Relaxed structures: Rh4Cu5

In Rh4Cu5, one Cu atom in 15 (next to 4 Cu and 8 Rh) was replaced by Al or Ni. All runs used one cell of 27 atoms, in which the atoms and the lattice relaxed.

Rh4Cu5 (I4/mmm), relaxed in r2SCAN+rVV10:
{"group": "I4/mmm", "cell": {"a": 7.836, "c": 3.659}, "sites": [["Cu", "2a", 0, 0, 0], ["Cu", "8i", 0, 0.3379, 0], ["Rh", "8h", 0.1662, 0.1662, 0.5]]}

Rh4Cu5 (I4/mmm), relaxed in HSE06:
{"group": "I4/mmm", "cell": {"a": 7.881, "c": 3.702}, "sites": [["Cu", "2a", 0, 0, 0], ["Cu", "8i", 0, 0.336, 0], ["Rh", "8h", 0.1671, 0.1671, 0.5]]}

Rh4Cu5 (I4/mmm), relaxed in HISS:
{"group": "I4/mmm", "cell": {"a": 7.87, "c": 3.693}, "sites": [["Cu", "2a", 0, 0, 0], ["Cu", "8i", 0, 0.3363, 0], ["Rh", "8h", 0.1671, 0.1671, 0.5]]}

Al substituting for Cu (next to 4 Cu and 8 Rh) in Rh4Cu5 (I4/mmm), 1 in 15, relaxed in r2SCAN:
{"group": "I4/mmm", "cell": {"a": 7.911, "c": 10.954}, "sites": [["Al", "2a", 0, 0, 0], ["Cu", "4e", 0, 0, 0.3298], ["Cu", "8i", 0, 0.3427, 0], ["Cu", "16n", 0, 0.3366, 0.3321], ["Rh", "8h", 0.1644, 0.1644, 0.5], ["Rh", "16m", 0.1665, 0.1665, 0.1635]]}

Al substituting for Cu (next to 4 Cu and 8 Rh) in Rh4Cu5 (I4/mmm), 1 in 15, relaxed in PBEsol:
{"group": "I4/mmm", "cell": {"a": 7.865, "c": 10.932}, "sites": [["Al", "2a", 0, 0, 0], ["Cu", "4e", 0, 0, 0.3304], ["Cu", "8i", 0, 0.3419, 0], ["Cu", "16n", 0, 0.3364, 0.3323], ["Rh", "8h", 0.1647, 0.1647, 0.5], ["Rh", "16m", 0.1664, 0.1664, 0.1641]]}

Al substituting for Cu (next to 4 Cu and 8 Rh) in Rh4Cu5 (I4/mmm), 1 in 15, relaxed in r2SCAN+rVV10:
{"group": "I4/mmm", "cell": {"a": 7.884, "c": 10.909}, "sites": [["Al", "2a", 0, 0, 0], ["Cu", "4e", 0, 0, 0.33], ["Cu", "8i", 0, 0.3427, 0], ["Cu", "16n", 0, 0.3369, 0.3322], ["Rh", "8h", 0.1645, 0.1645, 0.5], ["Rh", "16m", 0.1665, 0.1665, 0.1638]]}

Al substituting for Cu (next to 4 Cu and 8 Rh) in Rh4Cu5 (I4/mmm), 1 in 15, relaxed in HSE06:
{"group": "I4/mmm", "cell": {"a": 7.937, "c": 10.993}, "sites": [["Al", "2a", 0, 0, 0], ["Cu", "4e", 0, 0, 0.3303], ["Cu", "8i", 0, 0.3428, 0], ["Cu", "16n", 0, 0.3345, 0.3316], ["Rh", "8h", 0.1659, 0.1659, 0.5], ["Rh", "16m", 0.166, 0.166, 0.1624]]}

Al substituting for Cu (next to 4 Cu and 8 Rh) in Rh4Cu5 (I4/mmm), 1 in 15, relaxed in HISS:
{"group": "I4/mmm", "cell": {"a": 7.933, "c": 10.949}, "sites": [["Al", "2a", 0, 0, 0], ["Cu", "4e", 0, 0, 0.3305], ["Cu", "8i", 0, 0.3432, 0], ["Cu", "16n", 0, 0.3347, 0.3315], ["Rh", "8h", 0.1659, 0.1659, 0.5], ["Rh", "16m", 0.1656, 0.1656, 0.1621]]}

Ni substituting for Cu (next to 4 Cu and 8 Rh) in Rh4Cu5 (I4/mmm), 1 in 15, relaxed in r2SCAN:
{"group": "I4/mmm", "cell": {"a": 7.859, "c": 10.998}, "sites": [["Cu", "4e", 0, 0, 0.3326], ["Cu", "8i", 0, 0.3386, 0], ["Cu", "16n", 0, 0.3369, 0.3326], ["Ni", "2a", 0, 0, 0], ["Rh", "8h", 0.1657, 0.1657, 0.5], ["Rh", "16m", 0.1657, 0.1657, 0.1648]]}

Ni substituting for Cu (next to 4 Cu and 8 Rh) in Rh4Cu5 (I4/mmm), 1 in 15, relaxed in PBEsol:
{"group": "I4/mmm", "cell": {"a": 7.818, "c": 10.96}, "sites": [["Cu", "4e", 0, 0, 0.3328], ["Cu", "8i", 0, 0.3378, 0], ["Cu", "16n", 0, 0.3366, 0.3327], ["Ni", "2a", 0, 0, 0], ["Rh", "8h", 0.1658, 0.1658, 0.5], ["Rh", "16m", 0.1657, 0.1657, 0.1651]]}

Ni substituting for Cu (next to 4 Cu and 8 Rh) in Rh4Cu5 (I4/mmm), 1 in 15, relaxed in r2SCAN+rVV10:
{"group": "I4/mmm", "cell": {"a": 7.833, "c": 10.95}, "sites": [["Cu", "4e", 0, 0, 0.3327], ["Cu", "8i", 0, 0.3387, 0], ["Cu", "16n", 0, 0.3372, 0.3326], ["Ni", "2a", 0, 0, 0], ["Rh", "8h", 0.1658, 0.1658, 0.5], ["Rh", "16m", 0.1657, 0.1657, 0.1649]]}

Ni substituting for Cu (next to 4 Cu and 8 Rh) in Rh4Cu5 (I4/mmm), 1 in 15, relaxed in HSE06:
{"group": "I4/mmm", "cell": {"a": 7.873, "c": 11.071}, "sites": [["Cu", "4e", 0, 0, 0.3325], ["Cu", "8i", 0, 0.3383, 0], ["Cu", "16n", 0, 0.3348, 0.332], ["Ni", "2a", 0, 0, 0], ["Rh", "8h", 0.1667, 0.1667, 0.5], ["Rh", "16m", 0.1658, 0.1658, 0.1636]]}

Ni substituting for Cu (next to 4 Cu and 8 Rh) in Rh4Cu5 (I4/mmm), 1 in 15, relaxed in HISS:
{"group": "I4/mmm", "cell": {"a": 7.864, "c": 11.038}, "sites": [["Cu", "4e", 0, 0, 0.3319], ["Cu", "8i", 0, 0.3385, 0], ["Cu", "16n", 0, 0.3349, 0.3319], ["Ni", "2a", 0, 0, 0], ["Rh", "8h", 0.1665, 0.1665, 0.5], ["Rh", "16m", 0.1662, 0.1662, 0.1635]]}
